Relaxed structures: SnO

Superlattices of SnO and PbO were built with (010) interfaces. Each has n planes of Sn and then n of Pb, and n was varied. Each stands free: its atoms and lattice relaxed, so the two kinds of layer share one in-plane lattice. The two pure crystals are given unstrained, in the same structure.

SnPbO2 (Pm), 1 + 1 superlattice, relaxed in r2SCAN+rVV10 (VASP):
{"group": "Pm", "cell": {"a": 3.661, "b": 3.417, "c": 5.896, "beta": 91.45}, "sites": [["O", "1a", 0.2051, 0, 0.1341], ["O", "1b", 0.6645, 0.5, 0.8817], ["Pb", "1a", 0.0417, 0, 0.759], ["Sn", "1b", 0.5361, 0.5, 0.2252]]}

SnPbO2 (Pm), 1 + 1 superlattice, relaxed in rev-vdW-DF2 (VASP):
{"group": "Pm", "cell": {"a": 3.655, "b": 3.456, "c": 5.924, "beta": 91.75}, "sites": [["O", "1a", 0.1996, 0, 0.1383], ["O", "1b", 0.6555, 0.5, 0.8764], ["Pb", "1a", 0.0472, 0, 0.76], ["Sn", "1b", 0.545, 0.5, 0.2252]]}

SnPbO2 (Pmn21), 2 + 2 superlattice, relaxed in r2SCAN+rVV10 (VASP):
{"group": "Pmn2_1", "cell": {"a": 3.424, "b": 11.934, "c": 3.677}, "sites": [["O", "2a", 0, 0.1908, 0.1694], ["O", "2a", 0, 0.6855, 0.2033], ["Pb", "2a", 0, 0.8645, 0.0483], ["Sn", "2a", 0, 0.3648, 0.0265]]}

SnPbO2 (Pmn21), 2 + 2 superlattice, relaxed in rev-vdW-DF2 (VASP):
{"group": "Pmn2_1", "cell": {"a": 3.463, "b": 12.009, "c": 3.669}, "sites": [["O", "2a", 0, 0.1884, 0.1627], ["O", "2a", 0, 0.6833, 0.1957], ["Pb", "2a", 0, 0.8642, 0.0554], ["Sn", "2a", 0, 0.3644, 0.0337]]}

SnPbO2 (Pm), 3 + 3 superlattice, relaxed in r2SCAN+rVV10 (VASP):
{"group": "Pm", "cell": {"a": 3.652, "b": 3.424, "c": 17.905, "beta": 90.4}, "sites": [["O", "1a", 0.1414, 0, 0.7126], ["O", "1a", 0.2063, 0, 0.0446], ["O", "1a", 0.2223, 0, 0.369], ["O", "1b", 0.6383, 0.5, 0.6218], ["O", "1b", 0.6705, 0.5, 0.9618], ["O", "1b", 0.7217, 0.5, 0.2952], ["Pb", "1a", 0.0447, 0, 0.5884], ["Pb", "1a", 0.0528, 0, 0.9239], ["Pb", "1b", 0.5499, 0.5, 0.7437], ["Sn", "1a", 0.0277, 0, 0.2557], ["Sn", "1b", 0.5327, 0.5, 0.4062], ["Sn", "1b", 0.5337, 0.5, 0.077]]}

SnPbO2 (Pm), 3 + 3 superlattice, relaxed in rev-vdW-DF2 (VASP):
{"group": "Pm", "cell": {"a": 3.649, "b": 3.462, "c": 17.998, "beta": 90.5}, "sites": [["O", "1a", 0.1324, 0, 0.7137], ["O", "1a", 0.1993, 0, 0.0459], ["O", "1a", 0.218, 0, 0.3711], ["O", "1b", 0.6283, 0.5, 0.6203], ["O", "1b", 0.663, 0.5, 0.96], ["O", "1b", 0.7159, 0.5, 0.2936], ["Pb", "1a", 0.0481, 0, 0.5886], ["Pb", "1a", 0.059, 0, 0.924], ["Pb", "1b", 0.5545, 0.5, 0.7434], ["Sn", "1a", 0.0381, 0, 0.2561], ["Sn", "1b", 0.5412, 0.5, 0.0768], ["Sn", "1b", 0.5443, 0.5, 0.4065]]}

PbO (Pmn21), relaxed in r2SCAN+rVV10 (VASP):
{"group": "Pmn2_1", "cell": {"a": 3.494, "b": 6.044, "c": 3.546}, "sites": [["O", "2a", 0, 0.8643, 0.8515], ["Pb", "2a", 0, 0.2299, 0.9248]]}
